Relaxed structures: Pb2SnSe2Te

In Pb2SnSe2Te, one Te atom in 4 was replaced by Cl, I or Bi. All runs used one cell of 24 atoms, in which the atoms and the lattice relaxed.

Pb2SnSe2Te (P-3m1), relaxed in mBEEF (VASP):
{"group": "P-3m1", "cell": {"a": 4.404, "c": 10.821}, "sites": [["Pb", "2d", "1/3", "2/3", 0.8182], ["Se", "2d", "1/3", "2/3", 0.3454], ["Sn", "1b", 0, 0, 0.5], ["Te", "1a", 0, 0, 0]]}

Pb2SnSe2Te (P-3m1), relaxed in r2SCAN+rVV10 (our DFT code):
{"group": "P-3m1", "cell": {"a": 4.388, "c": 10.759}, "sites": [["Pb", "2d", "1/3", "2/3", 0.8161], ["Se", "2d", "1/3", "2/3", 0.3467], ["Sn", "1b", 0, 0, 0.5], ["Te", "1a", 0, 0, 0]]}

Pb2SnSe2Te (P-3m1), relaxed in HSE06 (our DFT code):
{"group": "P-3m1", "cell": {"a": 4.406, "c": 10.805}, "sites": [["Pb", "2d", "1/3", "2/3", 0.8166], ["Se", "2d", "1/3", "2/3", 0.3461], ["Sn", "1b", 0, 0, 0.5], ["Te", "1a", 0, 0, 0]]}

Cl substituting for Te in Pb2SnSe2Te (P-3m1), 1 in 4, relaxed in r2SCAN (our DFT code):
{"group": "P-3m1", "cell": {"a": 8.787, "c": 10.848}, "sites": [["Cl", "1a", 0, 0, 0], ["Pb", "2d", "1/3", "2/3", 0.8156], ["Pb", "6i", 0.1668, 0.3337, 0.1849], ["Se", "2d", "1/3", "2/3", 0.3371], ["Se", "6i", 0.1672, 0.3344, 0.6519], ["Sn", "1b", 0, 0, 0.5], ["Sn", "3f", 0, 0.5, 0.5], ["Te", "3e", 0, 0.5, 0]]}

Cl substituting for Te in Pb2SnSe2Te (P-3m1), 1 in 4, relaxed in PBEsol (our DFT code):
{"group": "P-3m1", "cell": {"a": 8.667, "c": 10.722}, "sites": [["Cl", "1a", 0, 0, 0], ["Pb", "2d", "1/3", "2/3", 0.8153], ["Pb", "6i", 0.1661, 0.3323, 0.1845], ["Se", "2d", "1/3", "2/3", 0.338], ["Se", "6i", 0.1671, 0.3343, 0.6517], ["Sn", "1b", 0, 0, 0.5], ["Sn", "3f", 0, 0.5, 0.5], ["Te", "3e", 0, 0.5, 0]]}

Cl substituting for Te in Pb2SnSe2Te (P-3m1), 1 in 4, relaxed in mBEEF (VASP):
{"group": "P-3m1", "cell": {"a": 8.782, "c": 10.836}, "sites": [["Cl", "1a", 0, 0, 0], ["Pb", "2d", "1/3", "2/3", 0.8182], ["Pb", "6i", 0.1686, 0.3372, 0.1852], ["Se", "2d", "1/3", "2/3", 0.3382], ["Se", "6i", 0.1671, 0.3343, 0.6533], ["Sn", "1b", 0, 0, 0.5], ["Sn", "3f", 0, 0.5, 0.5], ["Te", "3e", 0, 0.5, 0]]}

Cl substituting for Te in Pb2SnSe2Te (P-3m1), 1 in 4, relaxed in r2SCAN+rVV10 (our DFT code):
{"group": "P-3m1", "cell": {"a": 8.727, "c": 10.788}, "sites": [["Cl", "1a", 0, 0, 0], ["Pb", "2d", "1/3", "2/3", 0.8154], ["Pb", "6i", 0.1663, 0.3326, 0.1846], ["Se", "2d", "1/3", "2/3", 0.3371], ["Se", "6i", 0.1672, 0.3344, 0.6517], ["Sn", "1b", 0, 0, 0.5], ["Sn", "3f", 0, 0.5, 0.5], ["Te", "3e", 0, 0.5, 0]]}

Cl substituting for Te in Pb2SnSe2Te (P-3m1), 1 in 4, relaxed in HSE06 (our DFT code):
{"group": "P-3m1", "cell": {"a": 8.796, "c": 10.776}, "sites": [["Cl", "1a", 0, 0, 0], ["Pb", "2d", "1/3", "2/3", 0.816], ["Pb", "6i", 0.1669, 0.3338, 0.1848], ["Se", "2d", "1/3", "2/3", 0.3365], ["Se", "6i", 0.1672, 0.3344, 0.6526], ["Sn", "1b", 0, 0, 0.5], ["Sn", "3f", 0, 0.5, 0.5], ["Te", "3e", 0, 0.5, 0]]}

I substituting for Te in Pb2SnSe2Te (P-3m1), 1 in 4, relaxed in r2SCAN (our DFT code):
{"group": "P-3m1", "cell": {"a": 8.911, "c": 10.748}, "sites": [["I", "1a", 0, 0, 0], ["Pb", "2d", "1/3", "2/3", 0.8167], ["Pb", "6i", 0.1721, 0.3442, 0.1928], ["Se", "2d", "1/3", "2/3", 0.3476], ["Se", "6i", 0.1668, 0.3336, 0.6529], ["Sn", "1b", 0, 0, 0.5], ["Sn", "3f", 0, 0.5, 0.5], ["Te", "3e", 0, 0.5, 0]]}

I substituting for Te in Pb2SnSe2Te (P-3m1), 1 in 4, relaxed in PBEsol (our DFT code):
{"group": "P-3m1", "cell": {"a": 8.789, "c": 10.617}, "sites": [["I", "1a", 0, 0, 0], ["Pb", "2d", "1/3", "2/3", 0.8158], ["Pb", "6i", 0.1717, 0.3434, 0.1923], ["Se", "2d", "1/3", "2/3", 0.3488], ["Se", "6i", 0.1668, 0.3336, 0.6527], ["Sn", "1b", 0, 0, 0.5], ["Sn", "3f", 0, 0.5, 0.5], ["Te", "3e", 0, 0.5, 0]]}

I substituting for Te in Pb2SnSe2Te (P-3m1), 1 in 4, relaxed in mBEEF (VASP):
{"group": "P-3m1", "cell": {"a": 8.898, "c": 10.738}, "sites": [["I", "1a", 0, 0, 0], ["Pb", "2d", "1/3", "2/3", 0.8198], ["Pb", "6i", 0.1727, 0.3454, 0.1921], ["Se", "2d", "1/3", "2/3", 0.3471], ["Se", "6i", 0.1669, 0.3337, 0.654], ["Sn", "1b", 0, 0, 0.5], ["Sn", "3f", 0, 0.5, 0.5], ["Te", "3e", 0, 0.5, 0]]}

I substituting for Te in Pb2SnSe2Te (P-3m1), 1 in 4, relaxed in r2SCAN+rVV10 (our DFT code):
{"group": "P-3m1", "cell": {"a": 8.858, "c": 10.67}, "sites": [["I", "1a", 0, 0, 0], ["Pb", "2d", "1/3", "2/3", 0.8162], ["Pb", "6i", 0.1719, 0.3438, 0.1927], ["Se", "2d", "1/3", "2/3", 0.3481], ["Se", "6i", 0.1668, 0.3336, 0.6528], ["Sn", "1b", 0, 0, 0.5], ["Sn", "3f", 0, 0.5, 0.5], ["Te", "3e", 0, 0.5, 0]]}

I substituting for Te in Pb2SnSe2Te (P-3m1), 1 in 4, relaxed in HSE06 (our DFT code):
{"group": "P-3m1", "cell": {"a": 8.886, "c": 10.748}, "sites": [["I", "1a", 0, 0, 0], ["Pb", "2d", "1/3", "2/3", 0.8168], ["Pb", "6i", 0.1719, 0.3437, 0.1918], ["Se", "2d", "1/3", "2/3", 0.3463], ["Se", "6i", 0.167, 0.3339, 0.6532], ["Sn", "1b", 0, 0, 0.5], ["Sn", "3f", 0, 0.5, 0.5], ["Te", "3e", 0, 0.5, 0]]}

Bi substituting for Te in Pb2SnSe2Te (P-3m1), 1 in 4, relaxed in r2SCAN (our DFT code):
{"group": "P-3m1", "cell": {"a": 8.78, "c": 10.86}, "sites": [["Bi", "1a", 0, 0, 0], ["Pb", "2d", "1/3", "2/3", 0.8151], ["Pb", "6i", 0.1649, 0.3297, 0.1804], ["Se", "2d", "1/3", "2/3", 0.3495], ["Se", "6i", 0.167, 0.3339, 0.6526], ["Sn", "1b", 0, 0, 0.5], ["Sn", "3f", 0, 0.5, 0.5], ["Te", "3e", 0, 0.5, 0]]}

Bi substituting for Te in Pb2SnSe2Te (P-3m1), 1 in 4, relaxed in PBEsol (our DFT code):
{"group": "P-3m1", "cell": {"a": 8.66, "c": 10.75}, "sites": [["Bi", "1a", 0, 0, 0], ["Pb", "2d", "1/3", "2/3", 0.8153], ["Pb", "6i", 0.1652, 0.3304, 0.1815], ["Se", "2d", "1/3", "2/3", 0.3491], ["Se", "6i", 0.167, 0.3339, 0.6523], ["Sn", "1b", 0, 0, 0.5], ["Sn", "3f", 0, 0.5, 0.5], ["Te", "3e", 0, 0.5, 0]]}

Bi substituting for Te in Pb2SnSe2Te (P-3m1), 1 in 4, relaxed in mBEEF (VASP):
{"group": "P-3m1", "cell": {"a": 8.749, "c": 10.861}, "sites": [["Bi", "1a", 0, 0, 0], ["Pb", "2d", "1/3", "2/3", 0.8161], ["Pb", "6i", 0.1647, 0.3294, 0.1782], ["Se", "2d", "1/3", "2/3", 0.3482], ["Se", "6i", 0.1669, 0.3339, 0.6537], ["Sn", "1b", 0, 0, 0.5], ["Sn", "3f", 0, 0.5, 0.5], ["Te", "3e", 0, 0.5, 0]]}

Bi substituting for Te in Pb2SnSe2Te (P-3m1), 1 in 4, relaxed in r2SCAN+rVV10 (our DFT code):
{"group": "P-3m1", "cell": {"a": 8.723, "c": 10.797}, "sites": [["Bi", "1a", 0, 0, 0], ["Pb", "2d", "1/3", "2/3", 0.8152], ["Pb", "6i", 0.1649, 0.3298, 0.1807], ["Se", "2d", "1/3", "2/3", 0.3494], ["Se", "6i", 0.167, 0.334, 0.6524], ["Sn", "1b", 0, 0, 0.5], ["Sn", "3f", 0, 0.5, 0.5], ["Te", "3e", 0, 0.5, 0]]}

Bi substituting for Te in Pb2SnSe2Te (P-3m1), 1 in 4, relaxed in HSE06 (our DFT code):
{"group": "P-3m1", "cell": {"a": 8.782, "c": 10.788}, "sites": [["Bi", "1a", 0, 0, 0], ["Pb", "2d", "1/3", "2/3", 0.8164], ["Pb", "6i", 0.1647, 0.3294, 0.1812], ["Se", "2d", "1/3", "2/3", 0.3489], ["Se", "6i", 0.1675, 0.335, 0.6525], ["Sn", "1b", 0, 0, 0.5], ["Sn", "3f", 0, 0.5, 0.5], ["Te", "3e", 0, 0.5, 0]]}
